Crystal record: MnPt4Co5 (P4/m)

This crystal was derived from MnPt4Ni5 (P4/m; itself made from NiPt by substitution) by replacing Ni by Co.

Quantum ESPRESSO relaxed the cell in PBEsol, with GBRV 1.5 ultrasoft PBEsol pseudopotentials, cutoffs of 45 Ry for the orbitals and 360 Ry for the density, and Gaussian smearing of 0.1 eV. That geometry also served for PBEsol+SOC (VASP) and v2-sregTM (VASP). A copy was also relaxed with the machine-learned potential SevenNet-0.

Computing times, on virtual CPUs of a shared Intel Xeon server
Method | k-points | One run
PBEsol (Quantum ESPRESSO) | 5×5×9 | 4.8 min on 8 CPUs
PBEsol+SOC (VASP) | 5×5×9 | not given
v2-sregTM (VASP) | 5×5×9 | not given
SevenNet-0 | n/a | under 1 s on 1 CPU
PBEsol+DMFT (w2dynamics) | 10×6×6 | not given
One run is the wall time to compute the 10-atom cell from scratch, at fixed geometry with those k-points, plus any analysis of its bands, orbitals and charges, which differs between methods. DMFT's k-points and times are for primitive cells, which can have fewer atoms, and one run covers its bands and all the iterations of its loop.

The formation energy's elemental references include antiferromagnetic fcc Mn. v2-sregTM is a simplified and regularised form of Tao and Mo's meta-GGA. The density of states is a broadened average over interpolated bands, and can be 20% or more from the value at the Fermi level itself. The spins were started parallel, and another order may lie lower.

The crystal is tetragonal (P4/m). Its primitive cell in POSCAR format:
MnPt4Co5
1.0
5.8782 0 0
0 5.8782 0
0 0 3.6502
Mn Co Pt
1 5 4
Direct
0 0 0
0.2953 0.1003 0.5
0.7047 0.8997 0.5
0.1003 0.7047 0.5
0.5 0.5 0.5
0.8997 0.2953 0.5
0.1967 0.395 0
0.605 0.1967 0
0.395 0.8033 0
0.8033 0.605 0

Property | Method and value
Formation energy (eV/atom) | PBEsol gives −0.044, SevenNet-0 gives −0.095
Spin moment per atom (μB) | PBEsol gives 1.33, PBEsol+SOC gives 1.26, v2-sregTM gives 1.33
Volume per atom (Å³) | PBEsol gives 12.61, SevenNet-0 gives 12.99
Bulk modulus (GPa) | SevenNet-0 gives 191
Density of states at E_F (states/eV per atom) | PBEsol gives 1.29, PBEsol+SOC gives 1.40, v2-sregTM gives 1.06

It has no band gap in PBEsol, and the states at the Fermi level are mainly Co d. r2SCAN in the program Quantum ESPRESSO has no result, as it failed a test of convergence. Dynamical mean-field theory (PBEsol+DMFT in w2dynamics; U = 7.3 eV and J = 0.88 eV on Co d; U = 6 eV and J = 0.76 eV on Mn d) describes the paramagnet at 600 K. Such results depend on U and J. The paramagnet is a metal whose carriers scatter off the localised d electrons of Mn, so no mass enhancement is given. It has unscreened d moments of up to 3.4 μB.

At 0 K, SevenNet-0 finds no imaginary vibration in a supercell of 80 atoms.